Relaxed structures: GeSc2Te4

The amount of P in GeSc2Te4 was varied, by putting it in place of one Te atom (site 1 of 4) in cells of 28 and 7 atoms. In each cell the atoms and the lattice relaxed.

GeSc2Te4 (R3m), relaxed in r2SCAN+rVV10 (VASP):
{"group": "R3m", "cell": {"a": 4.089, "c": 42.66}, "sites": [["Ge", "3a", 0, 0, 0.4299], ["Sc", "3a", 0, 0, 0.5766], ["Sc", "3a", 0, 0, 0.9985], ["Te", "3a", 0, 0, 0.1308], ["Te", "3a", 0, 0, 0.2881], ["Te", "3a", 0, 0, 0.7027], ["Te", "3a", 0, 0, 0.8734]]}

GeSc2Te4 (R3m), relaxed in LDA (CP2K):
{"group": "R3m", "cell": {"a": 4.004, "c": 41.185}, "sites": [["Ge", "3a", 0, 0, 0.4289], ["Sc", "3a", 0, 0, 0.5767], ["Sc", "3a", 0, 0, 0.9984], ["Te", "3a", 0, 0, 0.1314], ["Te", "3a", 0, 0, 0.2881], ["Te", "3a", 0, 0, 0.7046], ["Te", "3a", 0, 0, 0.8719]]}

P substituting for Te (site 1 of 4) in GeSc2Te4 (R3m), 6.25% P, relaxed in r2SCAN+rVV10 (VASP):
{"group": "R3m", "cell": {"a": 8.115, "c": 42.196}, "sites": [["Ge", "3a", 0, 0, 0.5698], ["Ge", "9b", 0.028, 0.514, 0.5676], ["P", "3a", 0, 0, 0.873], ["Sc", "3a", 0, 0, 0.0015], ["Sc", "3a", 0, 0, 0.4246], ["Sc", "9b", 0.001, 0.5005, 0.4241], ["Sc", "9b", 0.0019, 0.501, 0.001], ["Te", "3a", 0, 0, 0.1278], ["Te", "3a", 0, 0, 0.2958], ["Te", "3a", 0, 0, 0.7118], ["Te", "9b", 0.167, 0.334, 0.0456], ["Te", "9b", 0.1673, 0.3347, 0.6295], ["Te", "9b", 0.1674, 0.3347, 0.4618], ["Te", "9b", 0.1676, 0.3351, 0.2023]]}

P substituting for Te (site 1 of 4) in GeSc2Te4 (R3m), 6.25% P, relaxed in rev-vdW-DF2 (VASP):
{"group": "R3m", "cell": {"a": 8.092, "c": 41.722}, "sites": [["Ge", "3a", 0, 0, 0.4294], ["Ge", "9b", 0.1804, 0.3609, 0.7658], ["P", "3a", 0, 0, 0.1284], ["Sc", "3a", 0, 0, 0.5752], ["Sc", "3a", 0, 0, 0.9983], ["Sc", "9b", 0.1673, 0.3345, 0.909], ["Sc", "9b", 0.1678, 0.3357, 0.3322], ["Te", "3a", 0, 0, 0.288], ["Te", "3a", 0, 0, 0.7052], ["Te", "3a", 0, 0, 0.871], ["Te", "9b", 0.0007, 0.5004, 0.2875], ["Te", "9b", 0.0014, 0.5007, 0.7047], ["Te", "9b", 0.0015, 0.5008, 0.8703], ["Te", "9b", 0.0024, 0.5012, 0.132]]}

P substituting for Te (site 1 of 4) in GeSc2Te4 (R3m), 6.25% P, relaxed in LDA (CP2K):
{"group": "R3m", "cell": {"a": 7.945, "c": 40.904}, "sites": [["Ge", "3a", 0, 0, 0.5709], ["Ge", "9b", 0.0272, 0.5136, 0.568], ["P", "3a", 0, 0, 0.8722], ["Sc", "3a", 0, 0, 0.0018], ["Sc", "3a", 0, 0, 0.4246], ["Sc", "9b", 0.0013, 0.5007, 0.4241], ["Sc", "9b", 0.0027, 0.5014, 0.0012], ["Te", "3a", 0, 0, 0.1291], ["Te", "3a", 0, 0, 0.2942], ["Te", "3a", 0, 0, 0.7118], ["Te", "9b", 0.167, 0.3341, 0.0457], ["Te", "9b", 0.1675, 0.335, 0.6281], ["Te", "9b", 0.1675, 0.3351, 0.4633], ["Te", "9b", 0.1677, 0.3354, 0.2014]]}

P substituting for Te (site 1 of 4) in GeSc2Te4 (R3m), 25% P, relaxed in r2SCAN+rVV10 (VASP):
7
Lattice="1.9746 3.4201 0 -1.9746 3.4201 0 0 -2.2801 13.8112" pbc="T T T"
Sc 0 0 0.029
Te 0 4.56 1.944
Sc 0 2.28 3.888
Te 0 0 5.527
P 0 4.56 8.464
Ge 0 2.28 9.408
Te 0 0 12.173

P substituting for Te (site 1 of 4) in GeSc2Te4 (R3m), 25% P, relaxed in rev-vdW-DF2 (VASP):
7
Lattice="1.9666 3.4063 0 -1.9666 3.4063 0 0 -2.2708 13.6203" pbc="T T T"
Sc 0 0 0.033
Te 0 4.542 1.929
Sc 0 2.271 3.848
Te 0 0 5.52
P 0 4.542 8.291
Ge 0 2.271 9.281
Te 0 0 11.957

P substituting for Te (site 1 of 4) in GeSc2Te4 (R3m), 25% P, relaxed in LDA (CP2K):
7
Lattice="1.9298 3.3426 0 -1.9298 3.3426 0 0 -2.2284 13.2926" pbc="T T T"
Sc 0 0 0.034
Te 0 4.457 1.886
Sc 0 2.228 3.757
Te 0 0 5.425
P 0 4.457 8.081
Ge 0 2.228 9.059
Te 0 0 11.635
